Crystal record: Zr2Zn3Al (Pmm2)

Zr2Zn3Al was derived from Zr2Zn3Ga (Pmm2) by replacing Ga by Al.

Method
r2SCAN: meta-GGA DFT, gave the structure
HSE12s: hybrid DFT, relaxed for itself
PBEsol: plane-wave DFT, relaxed for itself
SevenNet-0: machine-learned potential, relaxed for itself

Computing times, on virtual CPUs of a shared Intel Xeon server
Method | k-points | One run
r2SCAN | 11×8×5 | 3.1 min on 1 CPU
PBEsol | 11×8×5 | 2.1 min on 1 CPU
HSE12s | 9×7×4 | 4.8 min on 2 CPUs
SevenNet-0 | n/a | under 1 s on 1 CPU
One run is the wall time to compute the 6-atom cell from scratch, at fixed geometry with those k-points, plus any analysis of its bands, orbitals and charges, which differs between methods.

HSE12s tends to make a metal's bands too wide and its moments too large, so a GGA is often nearer to measurement. HSE12s is a refit of the screened hybrid HSE06, with more exact exchange of half the range. The density of states is a broadened average over interpolated bands, and can be 20% or more from the value at the Fermi level itself.

Structure
Orthorhombic, Pmm2 (No. 25), with a = 3.230 Å, b = 4.303 Å, c = 7.434 Å
Zn 1c (1/2, 0, 0.335), 1c (1/2, 0, 0.666), 1d (1/2, 1/2, 0.829)
Al 1d (1/2, 1/2, 0.165)
Zr 1a (0, 0, 0.997), 1b (0, 1/2, 0.500)

Properties
Property | r2SCAN | HSE12s | PBEsol | SevenNet-0
Formation energy (eV/atom) | −0.436 | n/a | −0.397 | −0.364
Volume per atom (Å³) | 17.22 | 17.55 | 16.86 | 17.60
Bulk modulus (GPa) | n/a | n/a | n/a | 107
Density of states at E_F (states/eV per atom) | 0.48 | 0.39 | 0.54 | n/a
Highest phonon at Γ (cm⁻¹) | 352 | n/a | 352 | 320

It has no band gap in r2SCAN, and the states at the Fermi level are mainly Zr d. It has none in HSE12s either.

Stability
At 0 K, r2SCAN finds no imaginary vibration at the zone centre, though SevenNet-0 finds it unstable, with imaginary vibration in a supercell of 48 atoms (down to 54i cm⁻¹).